Monoclinic Cs2TlInTe2 from first principles

This crystal was modelled from CsTlTe (P3m1) by making a 1 + 1 superlattice of Tl and In (10-10) planes (on the ordered crystal's own axes).

Structure relaxed by r2SCAN in our DFT code. Also run on that structure: the hybrid HSE06 (our DFT code). Relaxed separately: PBEsol (our DFT code) and the machine-learned potential SevenNet-0.

Computing times, on virtual CPUs of a shared AMD EPYC server
Method | k-points | One run
r2SCAN (our DFT code) | 5×4×3 | 62 s on 1 CPU
PBEsol (our DFT code) | 5×4×3 | 37 s on 1 CPU
MS2 (GPAW) | 5×4×3 | not given
r2SCAN0 (VASP) | 3×2×2 | not given
HSE06 (our DFT code) | 3×2×2 | 61 s on 1 CPU
SevenNet-0 | n/a | under 1 s on 1 CPU
One run is the wall time to compute the 6-atom cell from scratch, at fixed geometry with those k-points, plus any analysis of its bands, orbitals and charges, which differs between methods.

Spin-orbit coupling is left out of the properties listed below, though the crystal holds Te and Tl.

Property | r2SCAN | HSE06 | PBEsol | SevenNet-0
Band gap (eV) | 1.54 | 1.75 | 1.31 | n/a
Formation energy (eV/atom) | −0.776 | n/a | −0.599 | −0.689
Volume per atom (Å³) | 45.79 | n/a | 43.35 | 50.21
Bulk modulus (GPa) | n/a | n/a | 15 | 11
Harmonic-mean electron mass (m_e) | 0.897 | n/a | 1.374 | n/a
Harmonic-mean hole mass (m_e) | n/a | n/a | 0.75 | n/a

In r2SCAN the gap is indirect; the valence edge is mainly Te p and In s. In VASP, PBEsol gives a harmonic-mean electron mass of 1.612 m_e (while in our DFT code it gives 1.374 m_e). r2SCAN0 typically makes a semiconductor's gap 0.7 eV too wide. The hybrid r2SCAN0 in the program VASP disagrees on the band gap, giving 2.45 eV. AK13 in the program VASP disagrees on the band gap, giving 2.32 eV.

At 0 K, r2SCAN finds a vibration that is very soft or unstable.

Monoclinic, Pm (No. 6), with a = 6.593 Å, b = 4.908 Å, c = 8.490 Å, β = 90.0°
Te 1a (0.372, 0, 0.328), 1b (0.370, 1/2, 0.839)
Cs 1a (0.990, 0, 0.002), 1b (0.999, 1/2, 0.497)
In 1b (0.579, 1/2, 0.165)
Tl 1a (0.587, 0, 0.668)